Relaxed structures: Zr2TiS6

The Ti and Zr atoms of Zr2TiS6 were arranged in different patterns on the sites that they share. All patterns used one cell of 18 atoms with 6 of these sites, and the atoms and the lattice relaxed.

Zr2TiS6 (P-31m), P-31m order with 67% unlike pairs, relaxed in r2SCAN+rVV10 (VASP):
{"group": "P-31m", "cell": {"a": 6.223, "c": 5.813}, "sites": [["S", "6k", 0, 0.3199, 0.2458], ["Ti", "1a", 0, 0, 0], ["Zr", "2c", "1/3", "2/3", 0]]}

Zr2TiS6 (P-31m), P-31m order with 67% unlike pairs, relaxed in rev-vdW-DF2 (VASP):
{"group": "P-31m", "cell": {"a": 6.188, "c": 5.755}, "sites": [["S", "6k", 0, 0.32, 0.2513], ["Ti", "1a", 0, 0, 0], ["Zr", "2c", "1/3", "2/3", 0]]}

Zr2TiS6 (P-31c), relaxed in rev-vdW-DF2 (VASP):
{"group": "P-31c", "cell": {"a": 6.188, "c": 11.501}, "sites": [["S", "12i", 0.0134, 0.3467, 0.3758], ["Ti", "2c", "1/3", "2/3", 0.25], ["Zr", "2a", 0, 0, 0.25], ["Zr", "2d", "1/3", "2/3", 0.75]]}

Zr2TiS6 (P-31m), P-31m order with 33% unlike pairs, relaxed in r2SCAN+rVV10 (VASP):
{"group": "P-31m", "cell": {"a": 6.224, "c": 11.611}, "sites": [["S", "6k", 0, 0.3333, 0.6275], ["S", "6k", 0, 0.3473, 0.1188], ["Ti", "2c", "1/3", "2/3", 0], ["Zr", "1a", 0, 0, 0], ["Zr", "1b", 0, 0, 0.5], ["Zr", "2d", "1/3", "2/3", 0.5]]}

Zr2TiS6 (P-31m), P-31m order with 33% unlike pairs, relaxed in rev-vdW-DF2 (VASP):
{"group": "P-31m", "cell": {"a": 6.189, "c": 11.5}, "sites": [["S", "6k", 0, 0.3333, 0.6303], ["S", "6k", 0, 0.3472, 0.1214], ["Ti", "2c", "1/3", "2/3", 0], ["Zr", "1a", 0, 0, 0], ["Zr", "1b", 0, 0, 0.5], ["Zr", "2d", "1/3", "2/3", 0.5]]}
